Monoclinic Hf4NiGe4 from first principles

The starting structure is a calculated one, made by putting other elements into a structure from the Materials Project or the Crystallography Open Database and relaxing it with the learned potential PET-OMat.

How was it computed?
r2SCAN: meta-GGA DFT (our DFT code), gave the structure
HSE06: hybrid DFT (our DFT code), at the r2SCAN geometry
PBEsol: plane-wave DFT (our DFT code), relaxed for itself
PET-OMat-S: machine-learned potential, relaxed for itself

Computing times, on virtual CPUs of a shared AMD EPYC server
Method | k-points | One run
r2SCAN (our DFT code) | 9×9×4 | 2.2 min on 1 CPU
r2SCAN (VASP) | 9×9×4 | not given
PBEsol (our DFT code) | 9×9×4 | 81 s on 1 CPU
r2SCAN (our DFT code, second run) | 9×9×4 | 1.8 min on 1 CPU
HSE06 (our DFT code) | 9×9×4 | 77 s on 12 CPUs
PET-OMat-S | n/a | under 1 s on 1 CPU
One run is the wall time to compute the 9-atom cell from scratch, at fixed geometry with those k-points, plus any analysis of its bands, orbitals and charges, which differs between methods.

The properties listed below are for a state with no moment on Ni. HSE06 tends to make a metal's bands too wide and its moments too large, so a GGA is often nearer to measurement. The density of states is a broadened average over interpolated bands, and can be 20% or more from the value at the Fermi level itself.

What does the calculation predict?
Formation energy (eV/atom): r2SCAN gives −0.685, PBEsol gives −0.725, PET-OMat-S gives −0.639
Volume per atom (Å³): r2SCAN gives 17.14, PBEsol gives 16.85, PET-OMat-S gives 17.44
Bulk modulus (GPa): PBEsol gives 153, PET-OMat-S gives 134
Density of states at E_F (states/eV per atom): r2SCAN gives 0.47, HSE06 gives 0.38, PBEsol gives 0.50
Shear modulus (GPa): PBEsol gives 85, PET-OMat-S gives 70
Debye temperature from elasticity (K): PBEsol gives 350, PET-OMat-S gives 318

It has no band gap in r2SCAN. It has none in HSE06 either.

What is known of its stability?
At 0 K, PBEsol finds no imaginary vibration at the zone centre.

Where are the atoms?
The crystal is monoclinic (C2/m). Its primitive cell in POSCAR format:
Hf4NiGe4
1.0
4.9332 -1.8763 -0.0135
4.9332 1.8763 -0.0135
-2.957 0 8.3413
Ni Ge Hf
1 4 4
Direct
0 0 0
0.3756 0.3756 0.3866
0.6244 0.6244 0.6134
0.4652 0.4652 0.145
0.5349 0.5349 0.855
0.1039 0.1039 0.3787
0.8961 0.8961 0.6213
0.2479 0.2479 0.8481
0.7521 0.7521 0.1519